Crystal record: BaPt2In (P63/mmc)

The starting structure is a calculated one from the Alexandria database (agm002281417).

How was it computed?
We optimised the atoms and lattice with plane-wave r2SCAN in our DFT code, keeping the symmetry. For comparison we relaxed it with PBEsol (our DFT code) and the machine-learned potential MACE-MPA-0.

Computing times, on virtual CPUs of a shared AMD EPYC server
Method | k-points | One run
r2SCAN (our DFT code) | 9×9×3 | 50 s on 1 CPU
r2SCAN (VASP) | 9×9×3 | not given
PBEsol (our DFT code) | 9×9×3 | 34 s on 1 CPU
r2SCAN+SOC (our DFT code) | 9×9×3 | 54 s on 2 CPUs
HSE06 (our DFT code) | 9×9×3 | 41 s on 8 CPUs
MACE-MPA-0 | n/a | under 1 s on 1 CPU
One run is the wall time to compute the 8-atom cell from scratch, at fixed geometry with those k-points, plus any analysis of its bands, orbitals and charges, which differs between methods.

The density of states is a broadened average over interpolated bands, and can be 20% or more from the value at the Fermi level itself.

What does the calculation predict?
Property | r2SCAN | PBEsol | MACE-MPA-0
Formation energy (eV/atom) | −0.779 | −0.631 | −0.660
Volume per atom (Å³) | 25.97 | 25.20 | 26.25
Bulk modulus (GPa) | n/a | 62 | 61
Density of states at E_F (states/eV per atom) | 0.37 | 0.41 | n/a
Shear modulus (GPa) | n/a | 25 | 26
Debye temperature from elasticity (K) | n/a | 175 | 181
Highest phonon at Γ (cm⁻¹) | n/a | 189 | 172

It has no band gap in r2SCAN. It has none in HSE06 either. With 12×12×5 k-points in place of 9×9×3, r2SCAN gives a density of states at E_F of 0.40 states/eV per atom.

What is known of its stability?
At 0 K, PBEsol finds no imaginary vibration at the zone centre.

Where are the atoms?
The crystal is hexagonal (P63/mmc). Its primitive cell in extended XYZ format, in Å:
8
Lattice="4.6558 0 0 -2.3279 4.032 0 0 0 11.0689" pbc="T T T"
In 0 0 0
In 0 0 5.534
Ba 0 2.688 2.767
Ba 2.328 1.344 8.302
Pt 0 2.688 5.991
Pt 2.328 1.344 5.078
Pt 2.328 1.344 0.456
Pt 0 2.688 10.613